Tetragonal AgCu2ZrSe4 from first principles

This crystal was built from AgCu2SnSe4 (I-42m) by replacing Sn by Zr.

Method
r2SCAN: meta-GGA DFT (VASP), gave the structure
PBEsol: plane-wave DFT (VASP), relaxed for itself
SevenNet-l3i5: machine-learned potential, relaxed for itself

Computing times, on virtual CPUs of a shared AMD EPYC server
Method | k-points | One run
r2SCAN (VASP) | 9×9×9 | 7 min on 16 CPUs
PBEsol (VASP) | 9×9×9 | 3.8 min on 2 CPUs
SevenNet-l3i5 | n/a | under 1 s on 1 CPU
One run is the wall time to compute the 8-atom cell from scratch, at fixed geometry with those k-points, plus any analysis of its bands, orbitals and charges, which differs between methods.

The density of states is a broadened average over interpolated bands, and can be 20% or more from the value at the Fermi level itself.

Structure
data_AgCu2ZrSe4
_symmetry_space_group_name_H-M 'I-42m'
_symmetry_Int_Tables_number 121
_cell_length_a 5.673
_cell_length_b 5.673
_cell_length_c 11.924
_cell_angle_alpha 90
_cell_angle_beta 90
_cell_angle_gamma 90
loop_
_atom_site_label
_atom_site_fract_x
_atom_site_fract_y
_atom_site_fract_z
Cu1 0 0.5 0.25
Se1 0.2559 0.2559 0.1377
Ag1 0 0 0
Zr1 0 0 0.5

Stability
At 0 K, SevenNet-l3i5 finds no imaginary vibration in a supercell of 64 atoms.

Properties
Formation energy (eV/atom): r2SCAN gives −0.581, PBEsol gives −0.424, SevenNet-l3i5 gives −0.467
Volume per atom (Å³): r2SCAN gives 23.99, PBEsol gives 23.16, SevenNet-l3i5 gives 24.78
Bulk modulus (GPa): SevenNet-l3i5 gives 52
Density of states at E_F (states/eV per atom): r2SCAN gives 0.87, PBEsol gives 0.76

It has no band gap in r2SCAN, and the states at the Fermi level are mainly Cu d and Se p.